Relaxed structures: CoAuSn4

In CoAuSn4, every Au atom was replaced by Cu, Ag or In. Each began in the structure of CoAuSn4, and the atoms and the lattice relaxed within its symmetry.

CoAuSn4 (P4/mmm), relaxed in LDA (GPAW):
{"group": "P4/mmm", "cell": {"a": 4.418, "c": 6.502}, "sites": [["Au", "1d", 0.5, 0.5, 0.5], ["Co", "1a", 0, 0, 0], ["Sn", "4i", 0, 0.5, 0.2291]]}

CoAuSn4 (P4/mmm), relaxed in rMS-RPBEl (VASP):
{"group": "P4/mmm", "cell": {"a": 4.492, "c": 6.566}, "sites": [["Au", "1d", 0.5, 0.5, 0.5], ["Co", "1a", 0, 0, 0], ["Sn", "4i", 0, 0.5, 0.2306]]}

CoAuSn4 (P4/mmm), relaxed in LAK (VASP):
{"group": "P4/mmm", "cell": {"a": 4.574, "c": 6.749}, "sites": [["Au", "1d", 0.5, 0.5, 0.5], ["Co", "1a", 0, 0, 0], ["Sn", "4i", 0, 0.5, 0.2285]]}

CoCuSn4 (P4/mmm), relaxed in LDA (GPAW):
{"group": "P4/mmm", "cell": {"a": 4.361, "c": 6.177}, "sites": [["Co", "1a", 0, 0, 0], ["Cu", "1d", 0.5, 0.5, 0.5], ["Sn", "4i", 0, 0.5, 0.242]]}

CoCuSn4 (P4/mmm), relaxed in rMS-RPBEl (VASP):
{"group": "P4/mmm", "cell": {"a": 4.444, "c": 6.263}, "sites": [["Co", "1a", 0, 0, 0], ["Cu", "1d", 0.5, 0.5, 0.5], ["Sn", "4i", 0, 0.5, 0.242]]}

CoCuSn4 (P4/mmm), relaxed in LAK (VASP):
{"group": "P4/mmm", "cell": {"a": 4.524, "c": 6.398}, "sites": [["Co", "1a", 0, 0, 0], ["Cu", "1d", 0.5, 0.5, 0.5], ["Sn", "4i", 0, 0.5, 0.2408]]}

CoAgSn4 (P4/mmm), unstable to distortion according to a learned potential, relaxed in PBEsol (our DFT code):
{"group": "P4/mmm", "cell": {"a": 4.45, "c": 6.648}, "sites": [["Ag", "1d", 0.5, 0.5, 0.5], ["Co", "1a", 0, 0, 0], ["Sn", "4i", 0, 0.5, 0.2266]]}

CoAgSn4 (P4/mmm), unstable to distortion according to a learned potential, relaxed in LDA (GPAW):
{"group": "P4/mmm", "cell": {"a": 4.403, "c": 6.557}, "sites": [["Ag", "1d", 0.5, 0.5, 0.5], ["Co", "1a", 0, 0, 0], ["Sn", "4i", 0, 0.5, 0.2274]]}

CoAgSn4 (P4/mmm), unstable to distortion according to a learned potential, relaxed in rMS-RPBEl (VASP):
{"group": "P4/mmm", "cell": {"a": 4.481, "c": 6.676}, "sites": [["Ag", "1d", 0.5, 0.5, 0.5], ["Co", "1a", 0, 0, 0], ["Sn", "4i", 0, 0.5, 0.2269]]}

CoAgSn4 (P4/mmm), unstable to distortion according to a learned potential, relaxed in LAK (VASP):
{"group": "P4/mmm", "cell": {"a": 4.556, "c": 7.034}, "sites": [["Ag", "1d", 0.5, 0.5, 0.5], ["Co", "1a", 0, 0, 0], ["Sn", "4i", 0, 0.5, 0.2183]]}

CoInSn4 (P4/mmm), unstable to distortion according to a learned potential, relaxed in PBEsol (our DFT code):
{"group": "P4/mmm", "cell": {"a": 4.464, "c": 7.266}, "sites": [["Co", "1a", 0, 0, 0], ["In", "1d", 0.5, 0.5, 0.5], ["Sn", "4i", 0, 0.5, 0.2072]]}

CoInSn4 (P4/mmm), unstable to distortion according to a learned potential, relaxed in LDA (GPAW):
{"group": "P4/mmm", "cell": {"a": 4.415, "c": 7.172}, "sites": [["Co", "1a", 0, 0, 0], ["In", "1d", 0.5, 0.5, 0.5], ["Sn", "4i", 0, 0.5, 0.2078]]}

CoInSn4 (P4/mmm), unstable to distortion according to a learned potential, relaxed in rMS-RPBEl (VASP):
{"group": "P4/mmm", "cell": {"a": 4.483, "c": 7.351}, "sites": [["Co", "1a", 0, 0, 0], ["In", "1d", 0.5, 0.5, 0.5], ["Sn", "4i", 0, 0.5, 0.2064]]}

CoInSn4 (P4/mmm), unstable to distortion according to a learned potential, relaxed in LAK (VASP):
{"group": "P4/mmm", "cell": {"a": 4.576, "c": 7.529}, "sites": [["Co", "1a", 0, 0, 0], ["In", "1d", 0.5, 0.5, 0.5], ["Sn", "4i", 0, 0.5, 0.205]]}

CoInSn4 (P4/mmm), held on the lattice of CoAuSn4, relaxed in r2SCAN (our DFT code):
{"group": "P4/mmm", "cell": {"a": 4.488, "c": 6.597}, "sites": [["Co", "1a", 0, 0, 0], ["In", "1d", 0.5, 0.5, 0.5], ["Sn", "4i", 0, 0.5, 0.2179]]}

CoInSn4 (P4/mmm), held on the lattice of CoAuSn4, relaxed in PBEsol (our DFT code):
{"group": "P4/mmm", "cell": {"a": 4.465, "c": 6.565}, "sites": [["Co", "1a", 0, 0, 0], ["In", "1d", 0.5, 0.5, 0.5], ["Sn", "4i", 0, 0.5, 0.2182]]}

CoInSn4 (P4/mmm), held on the lattice of CoAuSn4, relaxed in LDA (GPAW):
{"group": "P4/mmm", "cell": {"a": 4.418, "c": 6.502}, "sites": [["Co", "1a", 0, 0, 0], ["In", "1d", 0.5, 0.5, 0.5], ["Sn", "4i", 0, 0.5, 0.2182]]}

CoInSn4 (P4/mmm), held on the lattice of CoAuSn4, relaxed in rMS-RPBEl (VASP):
{"group": "P4/mmm", "cell": {"a": 4.492, "c": 6.565}, "sites": [["Co", "1a", 0, 0, 0], ["In", "1d", 0.5, 0.5, 0.5], ["Sn", "4i", 0, 0.5, 0.2187]]}

CoInSn4 (P4/mmm), held on the lattice of CoAuSn4, relaxed in LAK (VASP):
{"group": "P4/mmm", "cell": {"a": 4.574, "c": 6.748}, "sites": [["Co", "1a", 0, 0, 0], ["In", "1d", 0.5, 0.5, 0.5], ["Sn", "4i", 0, 0.5, 0.2167]]}
